Crystal record: Pb4S2SeTe (R3m)

The starting structure is that of Pb4S3Se (R-3m), with 1/3 of the S replaced by Te in one ordered arrangement.

We optimised the atoms and lattice with plane-wave PBE in VASP, keeping the symmetry. We then ran the hybrid HSE06 (PySCF) and r2SCAN (VASP) on the result. For comparison we relaxed it with the machine-learned potential MACE-MPA-0.

Computing times, on virtual CPUs of a shared server
Method | k-points | One run
PBE (VASP) | 6×6×6 | not given
r2SCAN (VASP) | 6×6×6 | not given
HSE06 (PySCF) | 3×3×3 | 93 min on 1 CPU
MACE-MPA-0 | n/a | under 1 s on 1 CPU
One run is the wall time to compute the 8-atom cell from scratch, at fixed geometry with those k-points, plus any analysis of its bands, orbitals and charges, which differs between methods.

Spin-orbit coupling is left out of the properties listed below, though the crystal holds Pb and Te. The formation energy's elemental references include the S8 molecule.

data_Pb4S2SeTe
_symmetry_space_group_name_H-M 'R3m'
_symmetry_Int_Tables_number 160
_cell_length_a 4.381
_cell_length_b 4.381
_cell_length_c 42.967
_cell_angle_alpha 90
_cell_angle_beta 90
_cell_angle_gamma 120
loop_
_atom_site_label
_atom_site_fract_x
_atom_site_fract_y
_atom_site_fract_z
S1 0 0 0.496
S2 0 0 0.7513
Se1 0 0 0.0038
Te1 0 0 0.2484
Pb1 0 0 0.8681
Pb2 0 0 0.1239
Pb3 0 0 0.3795
Pb4 0 0 0.6291

Property | Method and value
Band gap (eV) | PBE gives 0.55, HSE06 gives 0.83, r2SCAN gives 0.82
Formation energy (eV/atom) | PBE gives −0.504, MACE-MPA-0 gives −0.511
Volume per atom (Å³) | PBE gives 29.75, MACE-MPA-0 gives 29.94
Bulk modulus (GPa) | MACE-MPA-0 gives 44

In PBE the gap is nearly direct; the conduction edge is mainly Pb p.

At 0 K, MACE-MPA-0 finds no imaginary vibration in a supercell of 32 atoms.